Trigonal Nb3SnS8 from first principles

This crystal was built from WS2 (R3m) by replacing 25% of the W by Mo in an ordered pattern, then replacing W by Nb, then replacing Mo by Sn.

Structure relaxed by PBE+D3(BJ) in the program GPAW.

Computing times, on virtual CPUs of a shared server
Method | k-points | One run
PBE+D3(BJ) (GPAW) | 5×5×5 | 2 min on 8 CPUs
TPSS (VASP) | 5×5×5 | not given
One run is the wall time to compute the 12-atom cell from scratch, at fixed geometry with those k-points, plus any analysis of its bands, orbitals and charges, which differs between methods.

The density of states is a broadened average over interpolated bands, and can be 20% or more from the value at the Fermi level itself. The formation energy's elemental references include the S8 molecule.

Property | PBE+D3(BJ)
Formation energy (eV/atom) | −0.858
Volume per atom (Å³) | 19.53
Density of states within 0.4 eV of E_F (states/eV per atom) | 0.52

It has no band gap in PBE+D3(BJ), and the states at the Fermi level are mainly Nb d and S p. The tight-binding model GFN1-xTB disagrees on the volume per atom, giving 16.47 Å³.

The crystal is trigonal (R3m). Its primitive cell in extended XYZ format, in Å:
12
Lattice="-3.3865 5.8657 0 -3.3865 -5.8657 0 0 3.9104 5.898" pbc="T T T"
S -3.387 7.681 4.277
S -4.958 4.958 4.277
S -1.815 4.958 4.277
S -3.387 1.955 4.411
S -3.387 -1.955 1.54
S -1.753 1.012 1.573
S -5.02 1.012 1.573
S -3.387 3.842 1.573
Sn -3.387 -1.955 5.749
Nb -5.033 2.906 0.033
Nb -1.74 2.906 0.033
Nb -3.387 0.054 0.033